Relaxed structures: MgHgS2

A uniaxial stress strained MgHgS2 along [11-20]. Positive strain is tensile. Indices refer to the conventional cell of the ordered crystal (R3m). On the cubic axes of the simpler crystal in which Mg and Hg aren't told apart, [11-20] is of the type <110>. The atoms and the rest of the lattice relaxed, so that the only stress is the imposed one.

MgHgS2 (R3m), relaxed in LDA (VASP):
{"group": "R3m", "cell": {"a": 4.063, "c": 19.58}, "sites": [["Hg", "3a", 0, 0, 0.999], ["Mg", "3a", 0, 0, 0.5023], ["S", "3a", 0, 0, 0.3784], ["S", "3a", 0, 0, 0.8702]]}

MgHgS2 (R3m), -0.8% uniaxial strain along [11-20], relaxed in LDA (VASP):
{"group": "Cm", "cell": {"a": 7.067, "b": 4.03, "c": 6.964, "beta": 110.13}, "sites": [["Hg", "2a", 0.0001, 0, 0.9966], ["Mg", "2a", 0.0023, 0.5, 0.5067], ["S", "2a", 0.3694, 0.5, 0.6111], ["S", "2a", 0.3782, 0, 0.1357]]}

MgHgS2 (R3m), -1.6% uniaxial strain along [11-20], relaxed in LDA (VASP):
{"group": "Cm", "cell": {"a": 7.096, "b": 3.998, "c": 6.992, "beta": 110.48}, "sites": [["Hg", "2a", 0.0013, 0, 0.9961], ["Mg", "2a", 0.0022, 0.5, 0.5063], ["S", "2a", 0.3684, 0.5, 0.6115], ["S", "2a", 0.3781, 0, 0.1361]]}

MgHgS2 (R3m), -2.4% uniaxial strain along [11-20], relaxed in LDA (VASP):
{"group": "Cm", "cell": {"a": 7.124, "b": 3.965, "c": 7.02, "beta": 110.81}, "sites": [["Hg", "2a", 0.4976, 0.5, 0.0045], ["Mg", "2a", 0.4979, 0, 0.4941], ["S", "2a", 0.122, 0.5, 0.8634], ["S", "2a", 0.1325, 0, 0.388]]}

MgHgS2 (R3m), -2.4% uniaxial strain along [11-20], other dimensions held, relaxed in LDA (VASP):
{"group": "Cm", "cell": {"a": 7.037, "b": 3.965, "c": 6.935, "beta": 109.77}, "sites": [["Hg", "2a", 0.4974, 0.5, 0.0051], ["Mg", "2a", 0.498, 0, 0.4938], ["S", "2a", 0.1218, 0.5, 0.8628], ["S", "2a", 0.1328, 0, 0.3884]]}
